Relaxed structures: AlInGa2O6

In AlInGa2O6, one Ga atom in 8 (site 1 of 2) was replaced by Si, Ge or Sn. All runs used one cell of 40 atoms, in which the atoms and the lattice relaxed.

AlInGa2O6 (R3), relaxed in r2SCAN+D3(BJ):
{"group": "R3", "cell": {"a": 5.05, "c": 13.582}, "sites": [["Al", "3a", 0, 0, 0.3489], ["Ga", "3a", 0, 0, 0.1403], ["Ga", "3a", 0, 0, 0.6488], ["In", "3a", 0, 0, 0.8621], ["O", "9b", 0.0167, 0.344, 0.4129], ["O", "9b", 0.0288, 0.7285, 0.2537]]}

Si substituting for Ga (site 1 of 2) in AlInGa2O6 (R3), 1 in 8, relaxed in r2SCAN:
{"group": "R3", "cell": {"a": 10.152, "c": 13.573}, "sites": [["Al", "3a", 0, 0, 0.6493], ["Al", "9b", 0.0048, 0.5017, 0.6501], ["Ga", "3a", 0, 0, 0.3506], ["Ga", "9b", 0.0014, 0.499, 0.8609], ["Ga", "9b", 0.007, 0.4982, 0.3556], ["In", "3a", 0, 0, 0.1358], ["In", "9b", 0.0046, 0.5061, 0.138], ["O", "9b", 0.0023, 0.8476, 0.9125], ["O", "9b", 0.0081, 0.1403, 0.7522], ["O", "9b", 0.0099, 0.8369, 0.589], ["O", "9b", 0.01, 0.3339, 0.5902], ["O", "9b", 0.013, 0.6992, 0.0745], ["O", "9b", 0.0157, 0.1991, 0.0811], ["O", "9b", 0.1652, 0.1589, 0.2525], ["O", "9b", 0.1828, 0.4824, 0.0803], ["Si", "3a", 0, 0, 0.8535]]}

Si substituting for Ga (site 1 of 2) in AlInGa2O6 (R3), 1 in 8, relaxed in PBEsol:
{"group": "R3", "cell": {"a": 10.173, "c": 13.578}, "sites": [["Al", "3a", 0, 0, 0.6489], ["Al", "9b", 0.0048, 0.5016, 0.6498], ["Ga", "3a", 0, 0, 0.3505], ["Ga", "9b", 0.0016, 0.4993, 0.8611], ["Ga", "9b", 0.0065, 0.4985, 0.3555], ["In", "3a", 0, 0, 0.1355], ["In", "9b", 0.0045, 0.5057, 0.1378], ["O", "9b", 0.0015, 0.8467, 0.913], ["O", "9b", 0.0082, 0.1401, 0.7524], ["O", "9b", 0.0103, 0.8369, 0.589], ["O", "9b", 0.0105, 0.334, 0.59], ["O", "9b", 0.0137, 0.6992, 0.0749], ["O", "9b", 0.016, 0.1992, 0.0811], ["O", "9b", 0.1649, 0.1582, 0.2523], ["O", "9b", 0.1823, 0.482, 0.0802], ["Si", "3a", 0, 0, 0.8534]]}

Ge substituting for Ga (site 1 of 2) in AlInGa2O6 (R3), 1 in 8, relaxed in r2SCAN:
{"group": "R3", "cell": {"a": 10.169, "c": 13.662}, "sites": [["Al", "3a", 0, 0, 0.6492], ["Al", "9b", 0.166, 0.3336, 0.9853], ["Ga", "3a", 0, 0, 0.3503], ["Ga", "9b", 0.0013, 0.5001, 0.8609], ["Ga", "9b", 0.0016, 0.4991, 0.3526], ["Ge", "3a", 0, 0, 0.8579], ["In", "3a", 0, 0, 0.1373], ["In", "9b", 0.0043, 0.5033, 0.1374], ["O", "9b", 0.0088, 0.8366, 0.5875], ["O", "9b", 0.0091, 0.3362, 0.5878], ["O", "9b", 0.0109, 0.1471, 0.7474], ["O", "9b", 0.0152, 0.6979, 0.0779], ["O", "9b", 0.0166, 0.1982, 0.0798], ["O", "9b", 0.1624, 0.1582, 0.2536], ["O", "9b", 0.1671, 0.6698, 0.5853], ["O", "9b", 0.1828, 0.4835, 0.0795]]}

Ge substituting for Ga (site 1 of 2) in AlInGa2O6 (R3), 1 in 8, relaxed in PBEsol:
{"group": "R3", "cell": {"a": 10.193, "c": 13.667}, "sites": [["Al", "3a", 0, 0, 0.6488], ["Al", "9b", 0.1659, 0.3335, 0.9851], ["Ga", "3a", 0, 0, 0.3503], ["Ga", "9b", 0.0014, 0.5002, 0.8612], ["Ga", "9b", 0.0015, 0.4991, 0.3526], ["Ge", "3a", 0, 0, 0.8575], ["In", "3a", 0, 0, 0.137], ["In", "9b", 0.0046, 0.5034, 0.1372], ["O", "9b", 0.0093, 0.8367, 0.5876], ["O", "9b", 0.0096, 0.3363, 0.5879], ["O", "9b", 0.0105, 0.1465, 0.7477], ["O", "9b", 0.0155, 0.6981, 0.078], ["O", "9b", 0.017, 0.1983, 0.08], ["O", "9b", 0.1622, 0.1576, 0.2534], ["O", "9b", 0.1671, 0.6702, 0.5852], ["O", "9b", 0.1826, 0.483, 0.0797]]}

Sn substituting for Ga (site 1 of 2) in AlInGa2O6 (R3), 1 in 8, relaxed in r2SCAN:
{"group": "R3", "cell": {"a": 10.215, "c": 13.772}, "sites": [["Al", "3a", 0, 0, 0.6467], ["Al", "9b", 0.1685, 0.3373, 0.9867], ["Ga", "3a", 0, 0, 0.3492], ["Ga", "9b", 0.0004, 0.501, 0.3522], ["Ga", "9b", 0.0019, 0.5015, 0.8616], ["In", "3a", 0, 0, 0.1378], ["In", "9b", 0.0082, 0.5034, 0.1376], ["O", "9b", 0.0071, 0.8373, 0.5866], ["O", "9b", 0.0084, 0.3377, 0.5861], ["O", "9b", 0.01, 0.1503, 0.7436], ["O", "9b", 0.0139, 0.6502, 0.7479], ["O", "9b", 0.0167, 0.197, 0.0778], ["O", "9b", 0.1519, 0.6721, 0.5888], ["O", "9b", 0.1598, 0.1573, 0.2542], ["O", "9b", 0.1825, 0.0332, 0.412], ["Sn", "3a", 0, 0, 0.8609]]}

Sn substituting for Ga (site 1 of 2) in AlInGa2O6 (R3), 1 in 8, relaxed in PBEsol:
{"group": "R3", "cell": {"a": 10.238, "c": 13.775}, "sites": [["Al", "3a", 0, 0, 0.6464], ["Al", "9b", 0.1684, 0.3371, 0.9865], ["Ga", "3a", 0, 0, 0.3493], ["Ga", "9b", 0.0005, 0.5008, 0.3522], ["Ga", "9b", 0.002, 0.5013, 0.8618], ["In", "3a", 0, 0, 0.1376], ["In", "9b", 0.0084, 0.5037, 0.1373], ["O", "9b", 0.0078, 0.8373, 0.5866], ["O", "9b", 0.0092, 0.3379, 0.5863], ["O", "9b", 0.0093, 0.1496, 0.7436], ["O", "9b", 0.0139, 0.65, 0.7476], ["O", "9b", 0.017, 0.1973, 0.0782], ["O", "9b", 0.1523, 0.6722, 0.5886], ["O", "9b", 0.1597, 0.1568, 0.2541], ["O", "9b", 0.1828, 0.0335, 0.4123], ["Sn", "3a", 0, 0, 0.8609]]}

Sn substituting for Ga (site 1 of 2) in AlInGa2O6 (R3), 1 in 8, relaxed in r2SCAN+D3(BJ):
{"group": "R3", "cell": {"a": 10.19, "c": 13.727}, "sites": [["Al", "3a", 0, 0, 0.6467], ["Al", "9b", 0.1686, 0.3374, 0.9866], ["Ga", "3a", 0, 0, 0.3493], ["Ga", "9b", 0.0005, 0.5011, 0.3521], ["Ga", "9b", 0.0018, 0.5014, 0.8614], ["In", "3a", 0, 0, 0.1378], ["In", "9b", 0.008, 0.5033, 0.1375], ["O", "9b", 0.007, 0.8373, 0.5867], ["O", "9b", 0.0085, 0.3379, 0.586], ["O", "9b", 0.01, 0.1503, 0.7435], ["O", "9b", 0.014, 0.6502, 0.7481], ["O", "9b", 0.0166, 0.197, 0.0779], ["O", "9b", 0.1512, 0.672, 0.5888], ["O", "9b", 0.1596, 0.1572, 0.2543], ["O", "9b", 0.1825, 0.0332, 0.4122], ["Sn", "3a", 0, 0, 0.8613]]}
